Crystal record: W3VSe8 (P3m1)

This crystal was modelled from Nb3VSe8 (P3m1; itself made from NbSe2 by substitution) by replacing Nb by W.

PBE+D3(BJ): plane-wave DFT (VASP), gave the structure
r2SCAN: meta-GGA DFT (our DFT code), at the PBE+D3(BJ) geometry
LDA: plane-wave DFT (GPAW), at the PBE+D3(BJ) geometry

Computing times, on virtual CPUs of a shared Intel Xeon (Granite Rapids) server
Method | k-points | One run
PBE+D3(BJ) (VASP) | 11×11×1 | not given
LDA (GPAW) | 11×11×1 | not given
r2SCAN (our DFT code) | 11×11×1 | 3.2 min on 2 CPUs
HSEsol (our DFT code) | 6×6×1 | 2.4 min on 8 CPUs
One run is the wall time to compute the 12-atom cell from scratch, at fixed geometry with those k-points, plus any analysis of its bands, orbitals and charges, which differs between methods.

The density of states is a broadened average over interpolated bands, and can be 20% or more from the value at the Fermi level itself. The spins were started parallel, and another order may lie lower.

The crystal is trigonal (P3m1). Its primitive cell in POSCAR format:
W3VSe8
1.0
0 2.8497 1.6453
0 -2.8497 1.6453
25.3117 0 0
V Se W
1 8 3
Direct
0 0 0.2504
0.6667 0.3333 0.9375
0.3333 0.6667 0.6821
0.3333 0.6667 0.3135
0.6667 0.3333 0.0703
0.3333 0.6667 0.8149
0.3333 0.6667 0.1878
0 0 0.4306
0 0 0.5633
0 0 0.004
0.6667 0.3333 0.4969
0 0 0.7486

Method | Formation energy (eV/atom) | Spin moment per atom (μB) | Volume per atom (Å³) | Density of states within 0.4 eV of E_F (states/eV per atom)
PBE+D3(BJ) | −0.584 | 0.07 | 19.78 | 0.18
r2SCAN | n/a | 0.08 | n/a | 0.13
LDA | n/a | 0.03 | n/a | 0.23

It has no band gap in PBE+D3(BJ).